Relaxed structures: FeCo2Ni

In FeCo2Ni, every Fe atom was replaced by Cu or Ag. Each began in the structure of FeCo2Ni, and the atoms and the lattice relaxed within its symmetry.

FeCo2Ni (I4/mmm), spin-polarized, relaxed in PBE (VASP):
{"group": "I4/mmm", "cell": {"a": 3.532, "c": 7.114}, "sites": [["Co", "4d", 0, 0.5, 0.25], ["Fe", "2a", 0, 0, 0], ["Ni", "2b", 0, 0, 0.5]]}

CuCo2Ni (I4/mmm), spin-polarized, relaxed in PBE (VASP):
{"group": "I4/mmm", "cell": {"a": 3.482, "c": 7.367}, "sites": [["Co", "4d", 0, 0.5, 0.25], ["Cu", "2a", 0, 0, 0], ["Ni", "2b", 0, 0, 0.5]]}

AgCo2Ni (I4/mmm), spin-polarized, relaxed in PBE (VASP):
{"group": "I4/mmm", "cell": {"a": 3.628, "c": 7.673}, "sites": [["Ag", "2a", 0, 0, 0], ["Co", "4d", 0, 0.5, 0.25], ["Ni", "2b", 0, 0, 0.5]]}

AgCo2Ni (I4/mmm), held on the lattice of FeCo2Ni, spin-polarized, relaxed in PBE (VASP):
{"group": "I4/mmm", "cell": {"a": 3.532, "c": 7.114}, "sites": [["Ag", "2a", 0, 0, 0], ["Co", "4d", 0, 0.5, 0.25], ["Ni", "2b", 0, 0, 0.5]]}
